Relaxed structures: Y4GaAsS2

One point defect at a time was put into Y4GaAsS2: Ga-on-S antisite (site 1 of 2); As vacancy. The perfect cell has 32 atoms. Its lattice was held, and the atoms relaxed.

Y4GaAsS2 (P2/m), relaxed in r2SCAN+D3(BJ):
{"group": "P2/m", "cell": {"a": 7.006, "b": 3.952, "c": 7.007, "beta": 108.93}, "sites": [["As", "1f", 0, 0.5, 0.5], ["Ga", "1a", 0, 0, 0], ["S", "1e", 0.5, 0.5, 0], ["S", "1g", 0.5, 0, 0.5], ["Y", "2m", 0.2484, 0, 0.752], ["Y", "2n", 0.2539, 0.5, 0.2529]]}

A neutral Ga-on-S antisite (site 1 of 2) in Y4GaAsS2 (P2/m), 32-atom cell, relaxed in r2SCAN:
{"group": "C2/m", "cell": {"a": 14.088, "b": 15.892, "c": 8.187, "beta": 125.52}, "sites": [["As", "2a", 0, 0, 0], ["As", "2b", 0, 0.5, 0], ["As", "4g", 0, 0.2517, 0], ["Ga", "2c", 0, 0, 0.5], ["Ga", "8j", 0.2459, 0.1231, 0.9929], ["S", "2d", 0, 0.5, 0.5], ["S", "4h", 0, 0.2534, 0.5], ["S", "8j", 0.2456, 0.3732, 0.4995], ["Y", "4i", 0.2462, 0.5, 0.26], ["Y", "4i", 0.2488, 0, 0.2528], ["Y", "8j", 0.004, 0.3755, 0.753], ["Y", "8j", 0.0046, 0.1276, 0.2516], ["Y", "8j", 0.2486, 0.2499, 0.7464]]}

A neutral Ga-on-S antisite (site 1 of 2) in Y4GaAsS2 (P2/m), 32-atom cell, relaxed in PBEsol:
{"group": "C2/m", "cell": {"a": 13.837, "b": 15.673, "c": 8.071, "beta": 125.4}, "sites": [["As", "2a", 0, 0, 0], ["As", "2b", 0, 0.5, 0], ["As", "4g", 0, 0.2523, 0], ["Ga", "2c", 0, 0, 0.5], ["Ga", "8j", 0.2457, 0.1224, 0.9933], ["S", "2d", 0, 0.5, 0.5], ["S", "4h", 0, 0.2525, 0.5], ["S", "8j", 0.2464, 0.3733, 0.4996], ["Y", "4i", 0.2452, 0.5, 0.2621], ["Y", "4i", 0.2495, 0.5, 0.7403], ["Y", "8j", 0.0007, 0.3757, 0.7468], ["Y", "8j", 0.0067, 0.1288, 0.2535], ["Y", "8j", 0.2471, 0.2496, 0.7415]]}

A neutral Ga-on-S antisite (site 1 of 2) in Y4GaAsS2 (P2/m), 32-atom cell, relaxed in r2SCAN+D3(BJ):
{"group": "C2/m", "cell": {"a": 14.011, "b": 15.808, "c": 8.144, "beta": 125.53}, "sites": [["As", "2c", 0, 0, 0.5], ["As", "2d", 0, 0.5, 0.5], ["As", "4h", 0, 0.2482, 0.5], ["Ga", "2b", 0, 0.5, 0], ["Ga", "8j", 0.2457, 0.377, 0.9986], ["S", "2a", 0, 0, 0], ["S", "4g", 0, 0.2468, 0], ["S", "8j", 0.2456, 0.1268, 0.4919], ["Y", "4i", 0.2462, 0, 0.7321], ["Y", "4i", 0.2491, 0.5, 0.7446], ["Y", "8j", 0.0036, 0.1245, 0.755], ["Y", "8j", 0.005, 0.3723, 0.2578], ["Y", "8j", 0.2484, 0.2502, 0.2509]]}

A neutral As vacancy in Y4GaAsS2 (P2/m), 32-atom cell, relaxed in r2SCAN:
{"group": "C2/m", "cell": {"a": 14.088, "b": 15.892, "c": 8.187, "beta": 125.52}, "sites": [["As", "2a", 0, 0, 0], ["As", "4g", 0, 0.2521, 0], ["Ga", "8j", 0.2473, 0.377, 0.0003], ["S", "2c", 0, 0, 0.5], ["S", "2d", 0, 0.5, 0.5], ["S", "4h", 0, 0.252, 0.5], ["S", "8j", 0.249, 0.1253, 0.4988], ["Y", "4i", 0.2467, 0, 0.7409], ["Y", "4i", 0.2486, 0.5, 0.7444], ["Y", "8j", 0.0012, 0.3753, 0.7474], ["Y", "8j", 0.0023, 0.1254, 0.7535], ["Y", "8j", 0.2497, 0.2504, 0.2522]]}

A neutral As vacancy in Y4GaAsS2 (P2/m), 32-atom cell, relaxed in PBEsol:
{"group": "C2/m", "cell": {"a": 13.837, "b": 15.673, "c": 8.071, "beta": 125.4}, "sites": [["As", "2a", 0, 0, 0], ["As", "4g", 0, 0.2524, 0], ["Ga", "8j", 0.2472, 0.3773, 0.0002], ["S", "2c", 0, 0, 0.5], ["S", "2d", 0, 0.5, 0.5], ["S", "4h", 0, 0.2523, 0.5], ["S", "8j", 0.2486, 0.1256, 0.4982], ["Y", "4i", 0.2452, 0, 0.7347], ["Y", "4i", 0.2472, 0.5, 0.7382], ["Y", "8j", 0.0009, 0.1257, 0.2517], ["Y", "8j", 0.0021, 0.3755, 0.2578], ["Y", "8j", 0.2492, 0.2496, 0.7425]]}

A neutral As vacancy in Y4GaAsS2 (P2/m), 32-atom cell, relaxed in r2SCAN+D3(BJ):
{"group": "C2/m", "cell": {"a": 14.011, "b": 15.808, "c": 8.144, "beta": 125.53}, "sites": [["As", "2d", 0, 0.5, 0.5], ["As", "4h", 0, 0.2479, 0.5], ["Ga", "8j", 0.2473, 0.123, 0.9942], ["S", "2a", 0, 0, 0], ["S", "2b", 0, 0.5, 0], ["S", "4g", 0, 0.2478, 0], ["S", "8j", 0.2489, 0.3747, 0.4992], ["Y", "4i", 0.2471, 0.5, 0.2534], ["Y", "4i", 0.2484, 0, 0.253], ["Y", "8j", 0.0006, 0.1243, 0.7539], ["Y", "8j", 0.0019, 0.3745, 0.7514], ["Y", "8j", 0.25, 0.2496, 0.747]]}
